Crystal record: HfPb2 (Cmcm)

This crystal was modelled from HfGe2 (Cmcm) by replacing Ge by Pb.

How was it computed?
Structure relaxed by r2SCAN in the program VASP. Relaxed separately: PBEsol (VASP).

Computing times, on virtual CPUs of a shared Intel Xeon server
Method | k-points | One run
r2SCAN (VASP) | 9×8×8 | not given
r2SCAN (GPAW) | 9×8×8 | 5.8 min on 8 CPUs
PBEsol (VASP) | 9×8×8 | not given
v2-sregTM (VASP) | 9×8×8 | not given
LAK (VASP) | 9×8×8 | not given
One run is the wall time to compute the 6-atom cell from scratch, at fixed geometry with those k-points, plus any analysis of its bands, orbitals and charges, which differs between methods.

The density of states is a broadened average over interpolated bands, and can be 20% or more from the value at the Fermi level itself.

Where are the atoms?
data_HfPb2
_symmetry_space_group_name_H-M 'Cmcm'
_symmetry_Int_Tables_number 63
_cell_length_a 4.295
_cell_length_b 15.777
_cell_length_c 4.424
_cell_angle_alpha 90
_cell_angle_beta 90
_cell_angle_gamma 90
loop_
_atom_site_label
_atom_site_fract_x
_atom_site_fract_y
_atom_site_fract_z
Pb1 0 0.4283 0.25
Pb2 0 0.7498 0.25
Hf1 0 0.0952 0.25

What does the calculation predict?
Method | Formation energy (eV/atom) | Volume per atom (Å³) | Density of states at E_F (states/eV per atom)
r2SCAN | 0.083 | 24.98 | 0.36
PBEsol | 0.070 | 24.37 | 0.39

It has no band gap in r2SCAN, and the states at the Fermi level are mainly Hf d and Pb p. With 11×11×11 k-points in place of 9×8×8, r2SCAN gives a density of states at E_F of 0.39 states/eV per atom. The machine-learned potential SevenNet-0 has no result, as it relaxes the crystal to another structure.

What is known of its stability?
In r2SCAN it is unstable against its elements.